Crystal record: TiRu2Al5 (Cm)

TiRu2Al5 was modelled from TiNi2Al5 (Cm; itself made from Al by substitution) by replacing Ni by Ru.

Structure relaxed by r2SCAN in our DFT code. Relaxed separately: the hybrid HSE06 (our DFT code), PBEsol (our DFT code) and the hybrid HSE12s (our DFT code).

Computing times, on virtual CPUs of a shared AMD EPYC server
Method | k-points | One run
r2SCAN (our DFT code) | 14×9×14 | 2.7 min on 2 CPUs
r2SCAN (VASP) | 14×9×14 | not given
PBEsol (our DFT code) | 14×9×14 | 2.8 min on 1 CPU
TM (VASP) | 14×9×14 | not given
r2SCAN+rVV10 (our DFT code) | 14×9×14 | 1.8 min on 2 CPUs
HSE06 (our DFT code) | 11×7×11 | 81 s on 12 CPUs
HSE12s (our DFT code) | 11×7×11 | 85 s on 12 CPUs
One run is the wall time to compute the 8-atom cell from scratch, at fixed geometry with those k-points, plus any analysis of its bands, orbitals and charges, which differs between methods.

HSE06 tends to make a metal's bands too wide and its moments too large, so a GGA is often nearer to measurement. HSE12s tends to make a metal's bands too wide and its moments too large, so a GGA is often nearer to measurement. HSE12s is a refit of the screened hybrid HSE06, with more exact exchange of half the range. The density of states is a broadened average over interpolated bands, and can be 20% or more from the value at the Fermi level itself.

The crystal is monoclinic (Cm). Its primitive cell in POSCAR format:
TiRu2Al5
1.0
0 2.9 0
0.1363 0 4.3317
9.5288 -1.45 1.0823
Al Ti Ru
5 1 2
Direct
0.4941 0.5784 0.9882
0.2278 0.7442 0.4556
0.3988 0.1245 0.7976
0.7681 0.2155 0.5363
0.1269 0.3075 0.2538
0.8613 0.6454 0.7225
0.0075 0.0794 0.015
0.6155 0.8051 0.2311

Formation energy (eV/atom): r2SCAN gives −0.362, HSE06 gives −0.407, PBEsol gives −0.322
Volume per atom (Å³): r2SCAN gives 14.91, HSE06 gives 14.90, PBEsol gives 14.85, HSE12s gives 14.80
Density of states at E_F (states/eV per atom): r2SCAN gives 0.53, HSE06 gives 0.43, PBEsol gives 0.61, HSE12s gives 0.44

It has no band gap in r2SCAN, and the states at the Fermi level are mainly Ru d and Ti d. It has none in HSE06 or HSE12s either. The machine-learned potential SevenNet-l3i5 has no result, as its cell changes shape by over a third as it relaxes.